HfGeSiN4 (I212121)

HfGeSiN4 was derived from SnGeSiN4 (I212121; itself made from Si3N4 by substitution) by replacing Sn by Hf.

How was it computed?
VASP relaxed the cell in PBEsol, with PBE PAW potentials (N, Si, Ge_d, Hf_pv), a 520 eV cutoff, Gaussian smearing of 0.02 eV. That geometry also served for the hybrid HSE06@PBE (GPAW). A copy was also relaxed with the machine-learned potential PET-OMAD-S.

Computing times, on virtual CPUs of a shared server
Method | k-points | One run
PBEsol (VASP) | 6×6×6 | not given
HSE06@PBE (GPAW) | 3×3×3 | 3.2 min on 4 CPUs
PET-OMAD-S | n/a | under 1 s on 1 CPU
One run is the wall time to compute the 14-atom cell from scratch, at fixed geometry with those k-points, plus any analysis of its bands, orbitals and charges, which differs between methods.

A machine-learned potential finds that this structure, once disturbed, distorts and gains at least 11 meV per atom.

Where are the atoms?
The crystal is orthorhombic, I212121 (No. 24), with a = 6.001 Å, b = 6.965 Å, c = 7.363 Å. Its sites are N 8d (0.231, 0.224, 0.204), 8d (0.003, 0.034, 0.520); Si 4b (1/4, 0.097, 0); Ge 4c (0, 1/4, 0.664); Hf 4a (0.904, 0, 1/4). Hf has 4 N at 2.09 to 2.11 Å; Si has 4 N at 1.75 Å; Ge has 4 N at 1.84 to 1.89 Å.

What does the calculation predict?
Property | PBEsol | HSE06@PBE | PET-OMAD-S
Band gap (eV) | 2.68 | 4.10 | n/a
Formation energy (eV/atom) | −0.969 | n/a | −0.951
Volume per atom (Å³) | 10.99 | n/a | 11.03
Harmonic-mean hole mass (m_e) | 1.05 | n/a | n/a

In PBEsol the gap is indirect; the valence edge is mainly N p. In GPAW, PBEsol gives a formation energy of −0.886 eV/atom.

What is known of its stability?
At 0 K, PET-OMAD-S finds it unstable, with imaginary vibration at the zone centre (down to 26i cm⁻¹).